Computed properties of TiSn3Se8 (R-3m)

TiSn3Se8 was modelled from TiSn3S8 (R-3m; itself made from SnS2 by substitution) by replacing S by Se.

How was it computed?
We optimised the atoms and lattice with plane-wave r2SCAN in VASP, keeping the symmetry. We then ran the hybrid HSEsol (VASP) on the result. For comparison we relaxed it with PBEsol (GPAW) and the machine-learned potential SevenNet-0.

Computing times, on virtual CPUs of a shared Intel Xeon server
Method | k-points | One run
r2SCAN (VASP) | 6×6×6 | not given
r2SCAN (GPAW) | 6×6×6 | 5.2 min on 8 CPUs
PBEsol (GPAW) | 6×6×6 | 2.3 min on 6 CPUs
LAK (VASP) | 6×6×6 | not given
HSEsol (VASP) | 3×3×3 | not given
SevenNet-0 | n/a | under 1 s on 1 CPU
One run is the wall time to compute the 12-atom cell from scratch, at fixed geometry with those k-points, plus any analysis of its bands, orbitals and charges, which differs between methods.

The density of states is a broadened average over interpolated bands, and can be 20% or more from the value at the Fermi level itself.

Where are the atoms?
data_TiSn3Se8
_symmetry_space_group_name_H-M 'R-3m'
_symmetry_Int_Tables_number 166
_cell_length_a 7.73
_cell_length_b 7.73
_cell_length_c 18.325
_cell_angle_alpha 90
_cell_angle_beta 90
_cell_angle_gamma 120
loop_
_atom_site_label
_atom_site_fract_x
_atom_site_fract_y
_atom_site_fract_z
Se1 0 0 0.2491
Se2 0.172 0.344 0.0875
Ti1 0 0 0.5
Sn1 0 0.5 0

What does the calculation predict?
Property | Method and value
Band gap (eV) | r2SCAN gives 0.19, HSEsol gives 0.47, PBEsol gives 0.00
Formation energy (eV/atom) | r2SCAN gives −0.594, PBEsol gives −0.494, SevenNet-0 gives −0.574
Volume per atom (Å³) | r2SCAN gives 26.34, PBEsol gives 25.20, SevenNet-0 gives 26.89
Bulk modulus (GPa) | SevenNet-0 gives 25
Density of states within 0.4 eV of E_F (states/eV per atom) | PBEsol gives 0.44

What is known of its stability?
At 0 K, SevenNet-0 finds no imaginary vibration at the zone centre.